Relaxed structures: Co2RuO4

A uniaxial stress strained Co2RuO4 along [010]. Positive strain is tensile. Indices refer to the conventional cell of the ordered crystal (Imma). The atoms and the rest of the lattice relaxed, so that the only stress is the imposed one.

Co2RuO4 (Imma), spin-polarized, unstable to distortion according to a learned potential, relaxed in PBE:
{"group": "Imma", "cell": {"a": 5.557, "b": 5.957, "c": 8.626}, "sites": [["Co", "4b", 0, 0, 0.5], ["Co", "4e", 0, 0.25, 0.8722], ["O", "8h", 0, 0.0001, 0.7246], ["O", "8i", 0.2267, 0.25, 0.4886], ["Ru", "4c", 0.25, 0.25, 0.25]]}

Co2RuO4 (Imma), -2% uniaxial strain along [010], spin-polarized, relaxed in PBE:
{"group": "Imma", "cell": {"a": 5.588, "b": 5.838, "c": 8.688}, "sites": [["Co", "4b", 0, 0, 0.5], ["Co", "4e", 0, 0.25, 0.8745], ["O", "8h", 0, 0.0025, 0.7235], ["O", "8i", 0.228, 0.25, 0.4873], ["Ru", "4c", 0.25, 0.25, 0.25]]}

Co2RuO4 (Imma), -1% uniaxial strain along [010], spin-polarized, relaxed in PBE:
{"group": "Imma", "cell": {"a": 5.572, "b": 5.897, "c": 8.657}, "sites": [["Co", "4b", 0, 0, 0.5], ["Co", "4e", 0, 0.25, 0.8733], ["O", "8h", 0, 0.0013, 0.7241], ["O", "8i", 0.2273, 0.25, 0.4879], ["Ru", "4c", 0.25, 0.25, 0.25]]}

Co2RuO4 (Imma), +1% uniaxial strain along [010], spin-polarized, relaxed in PBE:
{"group": "Imma", "cell": {"a": 5.544, "b": 6.017, "c": 8.593}, "sites": [["Co", "4b", 0, 0, 0.5], ["Co", "4e", 0, 0.25, 0.871], ["O", "8h", 0, 0.0012, 0.2748], ["O", "8i", 0.2261, 0.25, 0.4893], ["Ru", "4c", 0.25, 0.25, 0.25]]}

Co2RuO4 (Imma), +2% uniaxial strain along [010], spin-polarized, relaxed in PBE:
{"group": "Imma", "cell": {"a": 5.53, "b": 6.076, "c": 8.561}, "sites": [["Co", "4b", 0, 0, 0.5], ["Co", "4e", 0, 0.25, 0.8699], ["O", "8h", 0, 0.0024, 0.2742], ["O", "8i", 0.2255, 0.25, 0.49], ["Ru", "4c", 0.25, 0.25, 0.25]]}

Co2RuO4 (Imma), +2% uniaxial strain along [010], other dimensions held, spin-polarized, relaxed in PBE:
{"group": "Imma", "cell": {"a": 5.557, "b": 6.076, "c": 8.625}, "sites": [["Co", "4b", 0, 0, 0.5], ["Co", "4e", 0, 0.25, 0.8704], ["O", "8h", 0, 0.0026, 0.2747], ["O", "8i", 0.2256, 0.25, 0.4892], ["Ru", "4c", 0.25, 0.25, 0.25]]}
